Rb4CoAuC4 (P-3m1)

The starting structure is that of Rb2PtC2 (P-3m1), with Pt replaced by equal parts of Co and Au in one ordered arrangement.

Method
The geometry is from PBE (Quantum ESPRESSO, 100 Ry cutoff) under symmetry constraints. Values from the machine-learned potential MACE-MPA-0 follow a separate relaxation.

Computing times, on virtual CPUs of a shared server
Method | k-points | One run
PBE (Quantum ESPRESSO) | 6×6×3 | 4.6 min on 16 CPUs
r2SCAN (VASP) | 6×6×3 | not given
MACE-MPA-0 | n/a | under 1 s on 1 CPU
One run is the wall time to compute the 10-atom cell from scratch, at fixed geometry with those k-points, plus any analysis of its bands, orbitals and charges, which differs between methods.

The density of states is a broadened average over interpolated bands, and can be 20% or more from the value at the Fermi level itself. The formation energy's elemental references include diamond-cubic C. The spins were started parallel, and another order may lie lower.

Structure
The crystal is trigonal (P-3m1). Its primitive cell in extended XYZ format, in Å:
10
Lattice="5.5363 0 0 -2.7682 4.7946 0 0 0 10.2053" pbc="T T T"
C 0 0 3.278
C 0 0 1.991
C 0 0 8.214
C 0 0 6.928
Co 0 0 5.103
Rb 0 3.196 1.694
Rb 2.768 1.598 3.777
Rb 0 3.196 6.428
Rb 2.768 1.598 8.511
Au 0 0 0

Properties
Property | PBE | MACE-MPA-0
Formation energy (eV/atom) | 0.179 | 0.107
Spin moment per atom (μB) | 0.03 | n/a
Volume per atom (Å³) | 27.09 | 26.11
Bulk modulus (GPa) | n/a | 30
Density of states at E_F (states/eV per atom) | 0.47 | n/a

It has no band gap in PBE, and the states at the Fermi level are mainly Co d.

Stability
At 0 K, MACE-MPA-0 finds no imaginary vibration in a supercell of 40 atoms. In PBE it is unstable against its elements.